Relaxed structures: PbZrNSb

In PbZrNSb, every Zr atom was replaced by V, Sn or Hf. Each began in the structure of PbZrNSb, and the atoms and the lattice relaxed within its symmetry.

PbSnNSb (P3m1), held on the lattice of PbZrNSb, relaxed in PBE (VASP):
{"group": "P3m1", "cell": {"a": 3.505, "c": 9.137}, "sites": [["N", "1a", 0, 0, 0.3839], ["Pb", "1a", 0, 0, 0.1124], ["Sb", "1b", "1/3", "2/3", 0.7898], ["Sn", "1b", "1/3", "2/3", 0.4739]]}
